Relaxed structures: ScCu4Ga3O8

In ScCu4Ga3O8, one Ga atom in 6 (site 3 of 3) was replaced by Al, Si or Cd. All runs used one cell of 32 atoms, in which the atoms and the lattice relaxed.

ScCu4Ga3O8 (P2/m), relaxed in r2SCAN+D3(BJ)-ATM:
{"group": "P2/m", "cell": {"a": 5.229, "b": 3.021, "c": 11.412, "beta": 90.04}, "sites": [["Cu", "2m", 0.3235, 0, 0.7477], ["Cu", "2n", 0.1565, 0.5, 0.2517], ["Ga", "1a", 0, 0, 0], ["Ga", "1c", 0, 0, 0.5], ["Ga", "1h", 0.5, 0.5, 0.5], ["O", "2m", 0.3194, 0, 0.9082], ["O", "2m", 0.3333, 0, 0.5862], ["O", "2n", 0.1517, 0.5, 0.0908], ["O", "2n", 0.1664, 0.5, 0.4134], ["Sc", "1e", 0.5, 0.5, 0]]}

Al substituting for Ga (site 3 of 3) in ScCu4Ga3O8 (P2/m), 1 in 6, relaxed in r2SCAN:
{"group": "C2/m", "cell": {"a": 10.437, "b": 6.031, "c": 12.544, "beta": 114.54}, "sites": [["Al", "2c", 0, 0, 0.5], ["Cu", "4i", 0.0454, 0, 0.2526], ["Cu", "4i", 0.048, 0.5, 0.2522], ["Cu", "8j", 0.2102, 0.2454, 0.7467], ["Ga", "2d", 0, 0.5, 0.5], ["Ga", "4f", 0.25, 0.25, 0.5], ["Ga", "4g", 0, 0.2499, 0], ["O", "4i", 0.0302, 0, 0.9087], ["O", "4i", 0.0303, 0.5, 0.9088], ["O", "4i", 0.1192, 0, 0.4146], ["O", "4i", 0.124, 0.5, 0.4144], ["O", "8j", 0.1233, 0.2425, 0.5848], ["O", "8j", 0.206, 0.2501, 0.0924], ["Sc", "4i", 0.25, 0.5, 0.9998]]}

Al substituting for Ga (site 3 of 3) in ScCu4Ga3O8 (P2/m), 1 in 6, relaxed in PBEsol:
{"group": "C2/m", "cell": {"a": 10.438, "b": 6.034, "c": 12.508, "beta": 114.58}, "sites": [["Al", "2c", 0, 0, 0.5], ["Cu", "4i", 0.0446, 0, 0.2524], ["Cu", "4i", 0.0482, 0.5, 0.2521], ["Cu", "8j", 0.2098, 0.2441, 0.747], ["Ga", "2d", 0, 0.5, 0.5], ["Ga", "4f", 0.25, 0.25, 0.5], ["Ga", "4g", 0, 0.2499, 0], ["O", "4i", 0.0305, 0.5, 0.9086], ["O", "4i", 0.0305, 0, 0.9084], ["O", "4i", 0.1189, 0, 0.4141], ["O", "4i", 0.1238, 0.5, 0.4139], ["O", "8j", 0.1234, 0.2423, 0.5854], ["O", "8j", 0.2068, 0.2501, 0.0925], ["Sc", "4i", 0.2499, 0.5, 0.9997]]}

Al substituting for Ga (site 3 of 3) in ScCu4Ga3O8 (P2/m), 1 in 6, relaxed in r2SCAN+D3(BJ)-ATM:
{"group": "C2/m", "cell": {"a": 10.404, "b": 6.012, "c": 12.526, "beta": 114.5}, "sites": [["Al", "2c", 0, 0, 0.5], ["Cu", "4i", 0.0454, 0, 0.2526], ["Cu", "4i", 0.0478, 0.5, 0.2522], ["Cu", "8j", 0.2101, 0.2456, 0.7467], ["Ga", "2d", 0, 0.5, 0.5], ["Ga", "4f", 0.25, 0.25, 0.5], ["Ga", "4g", 0, 0.2499, 0], ["O", "4i", 0.0301, 0, 0.9086], ["O", "4i", 0.0302, 0.5, 0.9087], ["O", "4i", 0.1191, 0, 0.4145], ["O", "4i", 0.1239, 0.5, 0.4143], ["O", "8j", 0.1233, 0.2425, 0.5849], ["O", "8j", 0.2061, 0.25, 0.0926], ["Sc", "4i", 0.25, 0, 0.0001]]}

Si substituting for Ga (site 3 of 3) in ScCu4Ga3O8 (P2/m), 1 in 6, relaxed in r2SCAN:
{"group": "C2/m", "cell": {"a": 10.432, "b": 6.034, "c": 12.591, "beta": 114.34}, "sites": [["Cu", "4i", 0.0336, 0, 0.251], ["Cu", "4i", 0.0488, 0.5, 0.2532], ["Cu", "8j", 0.2056, 0.2295, 0.7478], ["Ga", "2d", 0, 0.5, 0.5], ["Ga", "4f", 0.25, 0.25, 0.5], ["Ga", "4g", 0, 0.2499, 0], ["O", "4i", 0.0293, 0.5, 0.908], ["O", "4i", 0.0315, 0, 0.9095], ["O", "4i", 0.1084, 0, 0.4156], ["O", "4i", 0.1264, 0.5, 0.4186], ["O", "8j", 0.1171, 0.2254, 0.5836], ["O", "8j", 0.206, 0.252, 0.0923], ["Sc", "4i", 0.2481, 0.5, 0.9965], ["Si", "2c", 0, 0, 0.5]]}

Si substituting for Ga (site 3 of 3) in ScCu4Ga3O8 (P2/m), 1 in 6, relaxed in PBEsol:
{"group": "C2/m", "cell": {"a": 10.447, "b": 6.041, "c": 12.544, "beta": 114.45}, "sites": [["Cu", "4i", 0.0315, 0, 0.2507], ["Cu", "4i", 0.0484, 0.5, 0.2531], ["Cu", "8j", 0.2042, 0.2277, 0.7482], ["Ga", "2d", 0, 0.5, 0.5], ["Ga", "4f", 0.25, 0.25, 0.5], ["Ga", "4g", 0, 0.2498, 0], ["O", "4i", 0.0293, 0.5, 0.9076], ["O", "4i", 0.032, 0, 0.9093], ["O", "4i", 0.108, 0, 0.4148], ["O", "4i", 0.1259, 0.5, 0.4175], ["O", "8j", 0.1174, 0.2255, 0.5845], ["O", "8j", 0.2068, 0.2522, 0.0924], ["Sc", "4i", 0.2478, 0.5, 0.996], ["Si", "2c", 0, 0, 0.5]]}

Si substituting for Ga (site 3 of 3) in ScCu4Ga3O8 (P2/m), 1 in 6, relaxed in r2SCAN+D3(BJ)-ATM:
{"group": "C2/m", "cell": {"a": 10.395, "b": 6.012, "c": 12.577, "beta": 114.29}, "sites": [["Cu", "4i", 0.0345, 0, 0.2511], ["Cu", "4i", 0.0486, 0.5, 0.2531], ["Cu", "8j", 0.2059, 0.2306, 0.7477], ["Ga", "2d", 0, 0.5, 0.5], ["Ga", "4f", 0.25, 0.25, 0.5], ["Ga", "4g", 0, 0.2499, 0], ["O", "4i", 0.0292, 0.5, 0.9079], ["O", "4i", 0.0313, 0, 0.9094], ["O", "4i", 0.1086, 0, 0.4155], ["O", "4i", 0.1262, 0.5, 0.4184], ["O", "8j", 0.1172, 0.2257, 0.5836], ["O", "8j", 0.2062, 0.2519, 0.0925], ["Sc", "4i", 0.2483, 0.5, 0.9967], ["Si", "2c", 0, 0, 0.5]]}

Cd substituting for Ga (site 3 of 3) in ScCu4Ga3O8 (P2/m), 1 in 6, spin-polarized, relaxed in r2SCAN:
{"group": "C2/m", "cell": {"a": 10.71, "b": 6.183, "c": 12.587, "beta": 115.17}, "sites": [["Cd", "2c", 0, 0, 0.5], ["Cu", "4i", 0.0452, 0.5, 0.2492], ["Cu", "4i", 0.0616, 0, 0.2512], ["Cu", "8j", 0.2195, 0.2746, 0.7492], ["Ga", "2d", 0, 0.5, 0.5], ["Ga", "4f", 0.25, 0.25, 0.5], ["Ga", "4g", 0, 0.2502, 0], ["O", "4i", 0.0301, 0, 0.9099], ["O", "4i", 0.0326, 0.5, 0.9119], ["O", "4i", 0.1209, 0.5, 0.4082], ["O", "4i", 0.1384, 0, 0.4101], ["O", "8j", 0.1368, 0.2752, 0.59], ["O", "8j", 0.2042, 0.2476, 0.0895], ["Sc", "4i", 0.2482, 0, 0.9964]]}

Cd substituting for Ga (site 3 of 3) in ScCu4Ga3O8 (P2/m), 1 in 6, spin-polarized, relaxed in PBEsol:
{"group": "C2/m", "cell": {"a": 10.702, "b": 6.176, "c": 12.554, "beta": 115.14}, "sites": [["Cd", "2c", 0, 0, 0.5], ["Cu", "4i", 0.0447, 0.5, 0.2491], ["Cu", "4i", 0.0621, 0, 0.2508], ["Cu", "8j", 0.2197, 0.2771, 0.7498], ["Ga", "2d", 0, 0.5, 0.5], ["Ga", "4f", 0.25, 0.25, 0.5], ["Ga", "4g", 0, 0.2502, 0], ["O", "4i", 0.0305, 0, 0.9097], ["O", "4i", 0.0331, 0.5, 0.9116], ["O", "4i", 0.121, 0.5, 0.4083], ["O", "4i", 0.1375, 0, 0.4097], ["O", "8j", 0.1365, 0.2739, 0.5906], ["O", "8j", 0.2049, 0.2474, 0.0896], ["Sc", "4i", 0.2481, 0, 0.9959]]}

Cd substituting for Ga (site 3 of 3) in ScCu4Ga3O8 (P2/m), 1 in 6, spin-polarized, relaxed in r2SCAN+D3(BJ)-ATM:
{"group": "C2/m", "cell": {"a": 10.677, "b": 6.161, "c": 12.57, "beta": 115.12}, "sites": [["Cd", "2c", 0, 0, 0.5], ["Cu", "4i", 0.0452, 0.5, 0.2493], ["Cu", "4i", 0.0612, 0, 0.2511], ["Cu", "8j", 0.2193, 0.2743, 0.7492], ["Ga", "2d", 0, 0.5, 0.5], ["Ga", "4f", 0.25, 0.25, 0.5], ["Ga", "4g", 0, 0.2502, 0], ["O", "4i", 0.0301, 0, 0.9099], ["O", "4i", 0.0325, 0.5, 0.9117], ["O", "4i", 0.1209, 0.5, 0.4083], ["O", "4i", 0.1382, 0, 0.4099], ["O", "8j", 0.1368, 0.2751, 0.5902], ["O", "8j", 0.2043, 0.2477, 0.0897], ["Sc", "4i", 0.2482, 0, 0.9963]]}
